Relaxed structures: AuCu3

In AuCu3, one Au atom in 8 was replaced by Zn, Ag or In. All runs used one cell of 32 atoms, in which the atoms and the lattice relaxed.

AuCu3 (Pm-3m), relaxed in r2SCAN+SOC:
{"group": "Pm-3m", "cell": {"a": 3.731}, "sites": [["Au", "1a", 0, 0, 0], ["Cu", "3c", 0, 0.5, 0.5]]}

Zn substituting for Au in AuCu3 (Pm-3m), 1 in 8, relaxed in r2SCAN:
{"group": "Pm-3m", "cell": {"a": 7.45}, "sites": [["Au", "1b", 0.5, 0.5, 0.5], ["Au", "3c", 0, 0.5, 0.5], ["Au", "3d", 0, 0, 0.5], ["Cu", "12i", 0, 0.2458, 0.2458], ["Cu", "12j", 0.2496, 0.2496, 0.5], ["Zn", "1a", 0, 0, 0]]}

Zn substituting for Au in AuCu3 (Pm-3m), 1 in 8, relaxed in PBEsol:
{"group": "Pm-3m", "cell": {"a": 7.409}, "sites": [["Au", "1b", 0.5, 0.5, 0.5], ["Au", "3c", 0, 0.5, 0.5], ["Au", "3d", 0, 0, 0.5], ["Cu", "12i", 0, 0.2461, 0.2461], ["Cu", "12j", 0.2496, 0.2496, 0.5], ["Zn", "1a", 0, 0, 0]]}

Zn substituting for Au in AuCu3 (Pm-3m), 1 in 8, relaxed in r2SCAN+SOC:
{"group": "Pm-3m", "cell": {"a": 7.44}, "sites": [["Au", "1b", 0.5, 0.5, 0.5], ["Au", "3c", 0, 0.5, 0.5], ["Au", "3d", 0, 0, 0.5], ["Cu", "12i", 0, 0.246, 0.246], ["Cu", "12j", 0.2496, 0.2496, 0.5], ["Zn", "1a", 0, 0, 0]]}

Zn substituting for Au in AuCu3 (Pm-3m), 1 in 8, relaxed in HSE06:
{"group": "Pm-3m", "cell": {"a": 7.53}, "sites": [["Au", "1b", 0.5, 0.5, 0.5], ["Au", "3c", 0, 0.5, 0.5], ["Au", "3d", 0, 0, 0.5], ["Cu", "12i", 0, 0.2468, 0.2468], ["Cu", "12j", 0.2498, 0.2498, 0.5], ["Zn", "1a", 0, 0, 0]]}

Ag substituting for Au in AuCu3 (Pm-3m), 1 in 8, relaxed in r2SCAN:
{"group": "Pm-3m", "cell": {"a": 7.471}, "sites": [["Ag", "1a", 0, 0, 0], ["Au", "1b", 0.5, 0.5, 0.5], ["Au", "3c", 0, 0.5, 0.5], ["Au", "3d", 0, 0, 0.5], ["Cu", "12i", 0, 0.2498, 0.2498], ["Cu", "12j", 0.2499, 0.2499, 0.5]]}

Ag substituting for Au in AuCu3 (Pm-3m), 1 in 8, relaxed in PBEsol:
{"group": "Pm-3m", "cell": {"a": 7.429}, "sites": [["Ag", "1a", 0, 0, 0], ["Au", "1b", 0.5, 0.5, 0.5], ["Au", "3c", 0, 0.5, 0.5], ["Au", "3d", 0, 0, 0.5], ["Cu", "12i", 0, 0.2498, 0.2498], ["Cu", "12j", 0.2499, 0.2499, 0.5]]}

Ag substituting for Au in AuCu3 (Pm-3m), 1 in 8, relaxed in r2SCAN+SOC:
{"group": "Pm-3m", "cell": {"a": 7.461}, "sites": [["Ag", "1a", 0, 0, 0], ["Au", "1b", 0.5, 0.5, 0.5], ["Au", "3c", 0, 0.5, 0.5], ["Au", "3d", 0, 0, 0.5], ["Cu", "12i", 0, 0.25, 0.25], ["Cu", "12j", 0.2499, 0.2499, 0.5]]}

Ag substituting for Au in AuCu3 (Pm-3m), 1 in 8, relaxed in HSE06:
{"group": "Pm-3m", "cell": {"a": 7.549}, "sites": [["Ag", "1a", 0, 0, 0], ["Au", "1b", 0.5, 0.5, 0.5], ["Au", "3c", 0, 0.5, 0.5], ["Au", "3d", 0, 0, 0.5], ["Cu", "12i", 0, 0.2503, 0.2503], ["Cu", "12j", 0.25, 0.25, 0.5]]}

In substituting for Au in AuCu3 (Pm-3m), 1 in 8, relaxed in r2SCAN:
{"group": "Pm-3m", "cell": {"a": 7.492}, "sites": [["Au", "1b", 0.5, 0.5, 0.5], ["Au", "3c", 0, 0.5, 0.5], ["Au", "3d", 0, 0, 0.5], ["Cu", "12i", 0, 0.2521, 0.2521], ["Cu", "12j", 0.2505, 0.2505, 0.5], ["In", "1a", 0, 0, 0]]}

In substituting for Au in AuCu3 (Pm-3m), 1 in 8, relaxed in PBEsol:
{"group": "Pm-3m", "cell": {"a": 7.449}, "sites": [["Au", "1b", 0.5, 0.5, 0.5], ["Au", "3c", 0, 0.5, 0.5], ["Au", "3d", 0, 0, 0.5], ["Cu", "12i", 0, 0.2521, 0.2521], ["Cu", "12j", 0.2504, 0.2504, 0.5], ["In", "1a", 0, 0, 0]]}

In substituting for Au in AuCu3 (Pm-3m), 1 in 8, relaxed in r2SCAN+SOC:
{"group": "Pm-3m", "cell": {"a": 7.482}, "sites": [["Au", "1b", 0.5, 0.5, 0.5], ["Au", "3c", 0, 0.5, 0.5], ["Au", "3d", 0, 0, 0.5], ["Cu", "12i", 0, 0.2522, 0.2522], ["Cu", "12j", 0.2505, 0.2505, 0.5], ["In", "1a", 0, 0, 0]]}

In substituting for Au in AuCu3 (Pm-3m), 1 in 8, relaxed in HSE06:
{"group": "Pm-3m", "cell": {"a": 7.57}, "sites": [["Au", "1b", 0.5, 0.5, 0.5], ["Au", "3c", 0, 0.5, 0.5], ["Au", "3d", 0, 0, 0.5], ["Cu", "12i", 0, 0.2525, 0.2525], ["Cu", "12j", 0.2505, 0.2505, 0.5], ["In", "1a", 0, 0, 0]]}
